Relaxed structures: ZrN

Films of ZrN with (10-10) faces were cut to different thicknesses. Each has the bulk's composition, and bare surfaces. The in-plane lattice was held at the bulk's, and all atoms relaxed.

The (10-10) surface of ZrN (P63/mmc), 11.0 Å film, relaxed in PBEsol (VASP):
16
Lattice="3.1649 0 0 0 5.4432 0 0 0 23.0501" pbc="T T F"
Zr 0 1.361 6.716
N 1.582 0.007 7.396
N 1.582 2.715 7.396
Zr 0 4.082 8.233
Zr 1.582 1.361 9.268
N 0 2.73 10.159
N 0 5.435 10.159
Zr 1.582 4.082 11.044
Zr 0 1.361 12.006
N 1.582 0.009 12.891
N 1.582 2.713 12.891
Zr 0 4.082 13.782
Zr 1.582 1.361 14.817
N 0 2.728 15.654
N 0 5.437 15.654
Zr 1.582 4.082 16.334
